Relaxed structures: CoAsO4

Sheets with different numbers of (100) layers were taken from layered CoAsO4, stacked as in the bulk. Indices refer to the conventional cell of the ordered crystal (C2/m). Each sheet stands free in vacuum, and its atoms and in-plane lattice relaxed.

CoAsO4 (C2/m), relaxed in rVV10 (our DFT code):
{"group": "C2/m", "cell": {"a": 10.174, "b": 2.901, "c": 4.956, "beta": 118.68}, "sites": [["As", "2d", 0, 0.5, 0.5], ["Co", "2a", 0, 0, 0], ["O", "4i", 0.1047, 0.5, 0.2761], ["O", "4i", 0.1121, 0, 0.7778]]}

A sheet of CoAsO4 (C2/m), 1 layer, relaxed in HSE06+D3 (VASP):
6
Lattice="4.8267 0 0 0 2.8128 0 0 0 15.0013" pbc="T T F"
O 3.188 0 6.527
O 0.87 1.406 6.585
Co 0 0 7.501
As 2.413 1.406 7.501
O 3.957 1.406 8.416
O 1.638 0 8.474

A sheet of CoAsO4 (C2/m), 1 layer, relaxed in rVV10 (our DFT code):
6
Lattice="4.9497 0 0 0 2.8962 0 0 0 15.0013" pbc="T T F"
O 3.302 0 6.496
O 0.858 1.448 6.564
Co 0 0 7.501
As 2.475 1.448 7.501
O 4.092 1.448 8.437
O 1.648 0 8.505

A sheet of CoAsO4 (C2/m), 1 layer, relaxed in r2SCAN+D3(BJ) (our DFT code):
6
Lattice="4.8385 0 0 0 2.8225 0 0 0 15.0013" pbc="T T F"
O 3.205 0 6.517
O 0.865 1.411 6.578
Co 0 0 7.501
As 2.419 1.411 7.501
O 3.974 1.411 8.423
O 1.634 0 8.484

A sheet of CoAsO4 (C2/m), 2 layers, relaxed in HSE06+D3 (VASP):
12
Lattice="4.8256 0 0 0 2.8125 0 0 0 19.4641" pbc="T T F"
O 3.191 0 6.425
O 0.874 1.406 6.482
Co 0.004 0 7.397
As 2.417 1.406 7.398
O 3.96 1.406 8.312
O 1.642 0 8.37
O 0.737 1.406 11.094
O 3.244 0 11.152
As 4.787 0 12.066
Co 2.375 1.406 12.067
O 1.504 0 12.982
O 4.013 1.406 13.039

A sheet of CoAsO4 (C2/m), 2 layers, relaxed in rVV10 (our DFT code):
12
Lattice="4.9524 0 0 0 2.8982 0 0 0 19.4641" pbc="T T F"
O 3.305 0 6.48
O 0.859 1.449 6.548
Co 0.001 0 7.484
As 2.477 1.449 7.484
O 4.097 1.449 8.419
O 1.649 0 8.486
O 3.297 0 11.045
O 0.792 1.449 10.978
As 4.916 0 11.98
Co 2.44 1.449 11.98
O 1.582 0 12.917
O 4.088 1.449 12.984

A sheet of CoAsO4 (C2/m), 2 layers, relaxed in r2SCAN+D3(BJ) (our DFT code):
12
Lattice="4.8388 0 0 0 2.8232 0 0 0 19.4641" pbc="T T F"
O 3.209 0 6.476
O 0.869 1.412 6.537
Co 0.004 0 7.459
As 2.424 1.412 7.459
O 1.638 0 8.441
O 3.979 1.412 8.379
O 0.747 1.412 11.023
O 3.245 0 11.085
As 4.8 0 12.005
Co 2.381 1.412 12.005
O 1.516 0 12.927
O 4.015 1.412 12.988

A sheet of CoAsO4 (C2/m), 4 layers, relaxed in HSE06+D3 (VASP):
24
Lattice="4.8252 0 0 0 2.8126 0 0 0 28.3897" pbc="T T F"
O 3.194 0 6.244
O 0.876 1.406 6.301
Co 0.006 0 7.217
As 2.419 1.406 7.217
O 3.962 1.406 8.131
O 1.644 0 8.189
O 0.747 1.406 10.901
O 3.254 0 10.959
As 4.797 0 11.873
Co 2.385 1.406 11.872
O 1.516 0 12.786
O 4.023 1.406 12.844
O 3.113 0 15.546
O 0.795 1.406 15.604
Co 4.751 0 16.517
As 2.338 1.406 16.517
O 3.881 1.406 17.431
O 1.563 0 17.489
O 0.666 1.406 20.201
O 3.173 0 20.259
As 4.716 0 21.172
Co 2.304 1.406 21.173
O 1.434 0 22.088
O 3.942 1.406 22.146

A sheet of CoAsO4 (C2/m), 4 layers, relaxed in rVV10 (our DFT code):
24
Lattice="4.9541 0 0 0 2.8996 0 0 0 28.3897" pbc="T T F"
O 3.302 0 6.478
O 0.855 1.45 6.545
Co 4.951 0 7.481
As 2.474 1.45 7.481
O 4.094 1.45 8.416
O 1.645 0 8.483
O 3.297 0 11.025
O 0.792 1.45 10.96
As 4.917 0 11.961
Co 2.44 1.45 11.961
O 1.584 0 12.896
O 4.088 1.45 12.962
O 3.238 0 15.428
O 0.788 1.45 15.494
Co 4.886 0 16.429
As 2.409 1.45 16.429
O 1.58 0 17.43
O 4.029 1.45 17.364
O 0.727 1.45 19.907
O 3.232 0 19.974
As 4.852 0 20.909
Co 2.375 1.45 20.909
O 1.517 0 21.845
O 4.024 1.45 21.912

A sheet of CoAsO4 (C2/m), 4 layers, relaxed in r2SCAN+D3(BJ) (our DFT code):
24
Lattice="4.8388 0 0 0 2.8236 0 0 0 28.3897" pbc="T T F"
O 3.208 0 6.427
O 0.868 1.412 6.488
Co 0.003 0 7.41
As 2.423 1.412 7.41
O 3.978 1.412 8.33
O 1.637 0 8.391
O 3.25 0 11.017
O 0.752 1.412 10.956
As 4.805 0 11.937
Co 2.386 1.412 11.937
O 1.521 0 12.857
O 4.019 1.412 12.918
O 3.136 0 15.472
O 0.795 1.412 15.533
Co 4.77 0 16.453
As 2.351 1.412 16.453
O 1.565 0 17.434
O 3.906 1.412 17.372
O 0.68 1.412 19.998
O 3.178 0 20.06
As 4.733 0 20.98
Co 2.313 1.412 20.98
O 1.448 0 21.902
O 3.947 1.412 21.963
